Crystal record: Mg2CdZnS4 (Cm)

This crystal was derived from Mg2CdZnO4 (Cm; itself made from ZnO by substitution) by replacing O by S.

The geometry is from PBE (420 eV cutoff) under symmetry constraints. Single-point runs followed with the hybrid r2SCANh and r2SCAN+D4. Values from the machine-learned potential MACE-MPA-0 follow a separate relaxation.

Computing times, on virtual CPUs of a shared Intel Xeon (Granite Rapids) server
Method | k-points | One run
PBE | 7×7×4 | 2.7 min on 1 CPU
r2SCAN+D4 | 7×7×4 | 3.5 min on 1 CPU
r2SCANh | 4×4×3 | 6.4 min on 2 CPUs
MACE-MPA-0 | n/a | under 1 s on 1 CPU
One run is the wall time to compute the 8-atom cell from scratch, at fixed geometry with those k-points, plus any analysis of its bands, orbitals and charges, which differs between methods.

The formation energy's elemental references include the S8 molecule.

Property | Method and value
Band gap (eV) | PBE gives 2.24, r2SCANh gives 3.39, r2SCAN+D4 gives 2.78
Formation energy (eV/atom) | PBE gives −1.075, MACE-MPA-0 gives −1.067
Volume per atom (Å³) | PBE gives 23.06, MACE-MPA-0 gives 23.12
Bulk modulus (GPa) | MACE-MPA-0 gives 57
Harmonic-mean electron mass (m_e) | PBE gives 0.215, r2SCAN+D4 gives 0.237
Harmonic-mean hole mass (m_e) | PBE gives 0.57, r2SCAN+D4 gives 0.62

In PBE the gap is direct; the valence edge is mainly S p.

At 0 K, MACE-MPA-0 finds no imaginary vibration in a supercell of 64 atoms.

The crystal is monoclinic (Cm). Its primitive cell in fractional coordinates:
a, b, c = 7.682, 7.682, 6.975 Å; α, β, γ = 116.68°, 116.68°, 30.41°
S 0.9345 0.9345 0.2623
S 0.1999 0.1999 0.876
S 0.4341 0.4341 0.7737
S 0.6875 0.6875 0.345
Mg 0.2481 0.2481 0.5772
Mg 0.498 0.498 0.1634
Zn 0.7531 0.7531 0.0903
Cd 0.0055 0.0055 0.6727

Mg has 4 S at 2.43 to 2.50 Å; Zn has 4 S at 2.38 to 2.41 Å; Cd has 4 S at 2.52 to 2.55 Å.